Relaxed structures: La3PbC

One point defect at a time was put into La3PbC: Pb vacancy; La interstitial. The perfect cell has 40 atoms. Its lattice was held, and the atoms relaxed.

La3PbC (Pm-3m), relaxed in r2SCAN (our DFT code):
{"group": "Pm-3m", "cell": {"a": 5.241}, "sites": [["C", "1b", 0.5, 0.5, 0.5], ["La", "3c", 0, 0.5, 0.5], ["Pb", "1a", 0, 0, 0]]}

La3PbC (Pm-3m), relaxed in LDA (CP2K):
{"group": "Pm-3m", "cell": {"a": 5.155}, "sites": [["C", "1b", 0.5, 0.5, 0.5], ["La", "3c", 0, 0.5, 0.5], ["Pb", "1a", 0, 0, 0]]}

A neutral Pb vacancy in La3PbC (Pm-3m), 40-atom cell, relaxed in r2SCAN (our DFT code):
{"group": "Pm-3m", "cell": {"a": 10.482}, "sites": [["C", "8g", 0.2489, 0.2489, 0.2489], ["La", "12i", 0, 0.2579, 0.2579], ["La", "12j", 0.2481, 0.2481, 0.5], ["Pb", "1b", 0.5, 0.5, 0.5], ["Pb", "3c", 0, 0.5, 0.5], ["Pb", "3d", 0, 0, 0.5]]}

A neutral Pb vacancy in La3PbC (Pm-3m), 40-atom cell, relaxed in PBEsol (our DFT code):
{"group": "Pm-3m", "cell": {"a": 10.336}, "sites": [["C", "8g", 0.2491, 0.2491, 0.2491], ["La", "12i", 0, 0.2584, 0.2584], ["La", "12j", 0.2471, 0.2471, 0.5], ["Pb", "1b", 0.5, 0.5, 0.5], ["Pb", "3c", 0, 0.5, 0.5], ["Pb", "3d", 0, 0, 0.5]]}

A neutral Pb vacancy in La3PbC (Pm-3m), 40-atom cell, relaxed in LDA (CP2K):
{"group": "Pm-3m", "cell": {"a": 10.309}, "sites": [["C", "8g", 0.2497, 0.2497, 0.2497], ["La", "12i", 0, 0.2562, 0.2562], ["La", "12j", 0.2488, 0.2488, 0.5], ["Pb", "1b", 0.5, 0.5, 0.5], ["Pb", "3c", 0, 0.5, 0.5], ["Pb", "3d", 0, 0, 0.5]]}
